Relaxed structures: Ga3As2Sb

One point defect at a time was put into Ga3As2Sb: Ga vacancy (site 1 of 6); Sb-on-As antisite (site 1 of 4). The perfect cell has 36 atoms. Its lattice was held, and the atoms relaxed.

Ga3As2Sb (Cm), relaxed in r2SCAN (VASP):
{"group": "Cm", "cell": {"a": 13.635, "b": 4.124, "c": 11.635, "beta": 115.11}, "sites": [["As", "2a", 0.002, 0.5, 0.8866], ["As", "2a", 0.1643, 0, 0.2032], ["As", "2a", 0.3333, 0.5, 0.0466], ["As", "2a", 0.498, 0, 0.3639], ["Ga", "2a", 0.0025, 0, 0.4848], ["Ga", "2a", 0.1591, 0.5, 0.32], ["Ga", "2a", 0.166, 0.5, 0.8479], ["Ga", "2a", 0.3306, 0, 0.1648], ["Ga", "2a", 0.3456, 0, 0.6796], ["Ga", "2a", 0.4973, 0.5, 0.0034], ["Sb", "2a", 0.1669, 0, 0.7116], ["Sb", "2a", 0.3343, 0.5, 0.5376]]}

Ga3As2Sb (Cm), relaxed in PBEsol (GPAW):
{"group": "Cm", "cell": {"a": 13.654, "b": 4.132, "c": 11.641, "beta": 115.11}, "sites": [["As", "2a", 0.0019, 0.5, 0.8861], ["As", "2a", 0.1644, 0, 0.2034], ["As", "2a", 0.3335, 0.5, 0.0466], ["As", "2a", 0.4981, 0, 0.3647], ["Ga", "2a", 0.0026, 0, 0.4859], ["Ga", "2a", 0.1595, 0.5, 0.3206], ["Ga", "2a", 0.1661, 0.5, 0.8472], ["Ga", "2a", 0.3307, 0, 0.1648], ["Ga", "2a", 0.3448, 0, 0.6786], ["Ga", "2a", 0.4973, 0.5, 0.0031], ["Sb", "2a", 0.1669, 0, 0.7115], ["Sb", "2a", 0.3341, 0.5, 0.5376]]}

A neutral Ga vacancy (site 1 of 6) in Ga3As2Sb (Cm), 36-atom cell, relaxed in r2SCAN (VASP):
35
Lattice="6.8176 -6.186 0.0068 6.8176 6.186 0.0068 -4.9478 0 10.5305" pbc="T T T"
Ga 6.761 -2.104 0.016
Ga 6.761 2.104 0.016
As 4.314 -2.078 0.507
As 11.329 0 0.457
As 4.314 2.078 0.507
Ga 10.499 -1.976 1.683
Ga 3.647 0 1.738
Ga 10.499 1.976 1.683
As 1.207 0 2.018
As 8.042 -2.059 2.142
As 8.042 2.059 2.142
Ga 7.401 -4.161 3.299
Ga 7.401 4.161 3.299
Ga 7.403 0 3.367
As 4.989 -4.136 3.806
As 4.988 0 3.841
As 4.989 4.136 3.806
Ga 4.464 -2.079 5.09
Ga -2.349 0 5.087
Ga 4.464 2.079 5.09
Sb 1.897 -2.07 5.639
Sb 1.897 2.07 5.639
Sb 8.723 0 5.684
Ga 1.342 0 7.17
Ga 1.386 -4.127 7.27
Ga 1.386 4.127 7.27
Sb 5.59 -2.036 7.495
Sb -1.255 0 7.5
Sb 5.59 2.036 7.495
Ga 4.819 -4.102 8.996
Ga 4.819 4.102 8.996
Ga 4.885 0 9.072
As 2.442 0 9.339
As 2.438 -4.227 9.453
As 2.438 4.227 9.453

A neutral Ga vacancy (site 1 of 6) in Ga3As2Sb (Cm), 36-atom cell, relaxed in PBEsol (GPAW):
35
Lattice="6.827 -6.1984 0.0082 6.827 6.1984 0.0082 -4.9525 0 10.5355" pbc="T T T"
As 11.441 0 0.443
As 4.334 -2.076 0.502
As 4.334 2.076 0.502
Ga 10.529 -1.968 1.667
Ga 3.625 0 1.731
Ga 10.529 1.968 1.667
As 1.159 0 1.918
As 8.071 -2.065 2.139
As 8.071 2.065 2.139
Ga 7.435 -4.196 3.296
Ga 7.435 4.196 3.296
Ga 7.415 0 3.367
As 5.009 -4.143 3.808
As 4.988 0 3.839
As 5.009 4.143 3.808
Ga 4.464 -2.084 5.101
Ga -2.371 0 5.1
Ga 4.464 2.084 5.101
Sb 1.897 -2.088 5.646
Sb 1.897 2.088 5.646
Sb 8.716 0 5.713
Ga 1.341 0 7.153
Ga 1.393 -4.12 7.295
Ga 1.393 4.12 7.295
Sb 5.6 -2.054 7.505
Sb -1.256 0 7.52
Sb 5.6 2.054 7.505
Ga 4.778 -4.103 9.01
Ga 4.778 4.103 9.01
Ga 4.918 0 9.085
As 2.463 0 9.349
As 2.399 -4.348 9.536
As 2.399 4.348 9.536
Ga 1.833 -2.132 10.521
Ga 1.833 2.132 10.521

A neutral Sb-on-As antisite (site 1 of 4) in Ga3As2Sb (Cm), 36-atom cell, relaxed in r2SCAN (VASP):
36
Lattice="6.8176 -6.186 0.0068 6.8176 6.186 0.0068 -4.9478 0 10.5305" pbc="T T T"
Ga 6.724 -2.158 0.093
Ga 13.607 0 0.062
Ga 6.724 2.158 0.093
As 4.287 -2.08 0.516
As 11.17 0 0.531
As 4.287 2.08 0.516
Ga 3.692 0 1.748
Ga 10.488 -2.056 1.758
Ga 10.488 2.056 1.758
As 8.037 -2.068 2.167
As 1.244 0 2.154
As 8.037 2.068 2.167
Ga 7.403 -4.121 3.381
Ga 7.388 0 3.377
Ga 7.403 4.121 3.381
As 4.988 -4.127 3.841
As 4.99 0 3.839
As 4.988 4.127 3.841
Ga 4.468 -2.059 5.109
Ga -2.392 0 5.099
Ga 4.468 2.059 5.109
Sb 1.912 -2.077 5.635
Sb 1.912 2.077 5.635
Sb 8.697 0 5.668
Ga 1.279 0 7.028
Ga 1.369 -4.113 7.155
Ga 1.369 4.113 7.155
Sb 5.605 -2.079 7.491
Sb -1.284 0 7.484
Sb 5.605 2.079 7.491
Ga 4.888 -4.118 8.945
Ga 5.028 0 8.928
Ga 4.888 4.118 8.945
As 2.462 -4.149 9.345
Sb 2.459 0 9.323
As 2.462 4.149 9.345

A neutral Sb-on-As antisite (site 1 of 4) in Ga3As2Sb (Cm), 36-atom cell, relaxed in PBEsol (GPAW):
36
Lattice="6.827 -6.1984 0.0082 6.827 6.1984 0.0082 -4.9525 0 10.5355" pbc="T T T"
Ga 6.739 -2.154 0.089
Ga 13.626 0 0.063
Ga 6.739 2.154 0.089
As 4.297 -2.082 0.516
As 11.186 0 0.533
As 4.297 2.082 0.516
Ga 3.698 0 1.75
Ga 10.505 -2.06 1.762
Ga 10.505 2.06 1.762
As 8.051 -2.07 2.172
As 1.247 0 2.159
As 8.051 2.07 2.172
Ga 7.415 -4.13 3.39
Ga 7.4 0 3.387
Ga 7.415 4.13 3.39
As 4.992 -4.136 3.852
As 4.993 0 3.851
As 4.992 4.136 3.852
Ga 4.468 -2.064 5.123
Ga -2.4 0 5.113
Ga 4.468 2.064 5.123
Sb 1.913 -2.08 5.639
Sb 1.913 2.08 5.639
Sb 8.706 0 5.673
Ga 1.281 0 7.033
Ga 1.367 -4.121 7.149
Ga 1.367 4.121 7.149
Sb 5.613 -2.084 7.494
Sb -1.284 0 7.488
Sb 5.613 2.084 7.494
Ga 4.903 -4.127 8.943
Ga 5.037 0 8.924
Ga 4.903 4.127 8.943
As 2.469 -4.155 9.345
Sb 2.47 0 9.324
As 2.469 4.155 9.345
